Relaxed structures: Zr10Cu4InGa

Hydrostatic pressure was applied to Zr10Cu4InGa. The atoms and the lattice relaxed at each pressure.

Zr10Cu4InGa (Cmmm), at 5 GPa, relaxed in r2SCAN (VASP):
{"group": "Cmmm", "cell": {"a": 6.039, "b": 16.225, "c": 6.037}, "sites": [["Cu", "4i", 0, 0.2513, 0], ["Cu", "4j", 0, 0.2469, 0.5], ["Ga", "2b", 0, 0.5, 0], ["In", "2d", 0, 0, 0.5], ["Zr", "2a", 0, 0, 0], ["Zr", "2c", 0, 0.5, 0.5], ["Zr", "16r", 0.2473, 0.3633, 0.2479]]}

Zr10Cu4InGa (Cmmm), at 5 GPa, relaxed in PBEsol (VASP):
{"group": "Cmmm", "cell": {"a": 5.979, "b": 16.046, "c": 5.979}, "sites": [["Cu", "4i", 0, 0.2507, 0], ["Cu", "4j", 0, 0.2475, 0.5], ["Ga", "2b", 0, 0.5, 0], ["In", "2d", 0, 0, 0.5], ["Zr", "2a", 0, 0, 0], ["Zr", "2c", 0, 0.5, 0.5], ["Zr", "16r", 0.2474, 0.3638, 0.2479]]}

Zr10Cu4InGa (Cmmm), at 10 GPa, relaxed in r2SCAN (VASP):
{"group": "Cmmm", "cell": {"a": 5.965, "b": 16.027, "c": 5.964}, "sites": [["Cu", "4i", 0, 0.2507, 0], ["Cu", "4j", 0, 0.2474, 0.5], ["Ga", "2b", 0, 0.5, 0], ["In", "2d", 0, 0, 0.5], ["Zr", "2a", 0, 0, 0], ["Zr", "2c", 0, 0.5, 0.5], ["Zr", "16r", 0.2472, 0.3636, 0.2478]]}

Zr10Cu4InGa (Cmmm), at 10 GPa, relaxed in PBEsol (VASP):
{"group": "Cmmm", "cell": {"a": 5.908, "b": 15.866, "c": 5.908}, "sites": [["Cu", "4i", 0, 0.2503, 0], ["Cu", "4j", 0, 0.2478, 0.5], ["Ga", "2b", 0, 0.5, 0], ["In", "2d", 0, 0, 0.5], ["Zr", "2a", 0, 0, 0], ["Zr", "2c", 0, 0.5, 0.5], ["Zr", "16r", 0.2473, 0.364, 0.2478]]}

Zr10Cu4InGa (Cmmm), at 15 GPa, relaxed in r2SCAN (VASP):
{"group": "Cmmm", "cell": {"a": 5.9, "b": 15.856, "c": 5.9}, "sites": [["Cu", "4i", 0, 0.2503, 0], ["Cu", "4j", 0, 0.2478, 0.5], ["Ga", "2b", 0, 0.5, 0], ["In", "2d", 0, 0, 0.5], ["Zr", "2a", 0, 0, 0], ["Zr", "2c", 0, 0.5, 0.5], ["Zr", "16r", 0.2471, 0.3639, 0.2477]]}

Zr10Cu4InGa (Cmmm), at 15 GPa, relaxed in PBEsol (VASP):
{"group": "Cmmm", "cell": {"a": 5.845, "b": 15.712, "c": 5.846}, "sites": [["Cu", "4i", 0, 0.2499, 0], ["Cu", "4j", 0, 0.2481, 0.5], ["Ga", "2b", 0, 0.5, 0], ["In", "2d", 0, 0, 0.5], ["Zr", "2a", 0, 0, 0], ["Zr", "2c", 0, 0.5, 0.5], ["Zr", "16r", 0.2471, 0.3643, 0.2477]]}
